Computed properties of RuCo (Pm-3m)

This crystal was derived from RhCo (P3m1; itself made from Co by substitution) by replacing Rh by Ru, then relaxing it anew from the CsCl type structure.

We optimised the atoms and lattice with plane-wave PBEsol in VASP, keeping the symmetry. We then ran r2SCAN (Quantum ESPRESSO) on the result. For comparison we relaxed it with the machine-learned potential MACE-MPA-0.

Computing times, on virtual CPUs of a shared server
Method | k-points | One run
PBEsol (VASP) | 13×13×13 | not given
r2SCAN (Quantum ESPRESSO) | 13×13×13 | 3.9 min on 4 CPUs
MACE-MPA-0 | n/a | under 1 s on 1 CPU
One run is the wall time to compute the 2-atom cell from scratch, at fixed geometry with those k-points, plus any analysis of its bands, orbitals and charges, which differs between methods.

A machine-learned potential finds that this structure, once disturbed, distorts and gains at least 230 meV per atom. The density of states is a broadened average over interpolated bands, and can be 20% or more from the value at the Fermi level itself. The Fermi velocity is from interpolated bands, which at times puts it 10 to 20% too low. Bulk RuCo (CsCl type) was computed with parallel spins. At its relaxed geometry under PBEsol, the lower of two antiparallel starts ends about 20 meV per magnetic atom higher, and no other order was tried.

The crystal is cubic (Pm-3m). Its primitive cell in extended XYZ format, in Å:
2
Lattice="2.8833 0 0 0 2.8833 0 0 0 2.8833" pbc="T T T"
Co 0 0 0
Ru 1.442 1.442 1.442

Property | PBEsol | MACE-MPA-0 | r2SCAN
Formation energy (eV/atom) | 0.355 | 0.331 | n/a
Spin moment per atom (μB) | 0.76 | n/a | 2.04
Volume per atom (Å³) | 11.99 | 12.55 | n/a
Density of states at E_F (states/eV per atom) | 1.70 | n/a | 0.70
Highest phonon at Γ (cm⁻¹) | 219 | 178 | n/a
Mean Fermi velocity (10⁵ m/s) | 3.1 | n/a | 4.8

It has no band gap in PBEsol, and the states at the Fermi level are mainly Co d and Ru d.

A sample of this composition has been made, with a cell that fits P63/mmc (Koester and Horn, 1952).

At 0 K, PBEsol finds it unstable against strain. In PBEsol another structure, of space group P3m1, lies 225 meV/atom lower.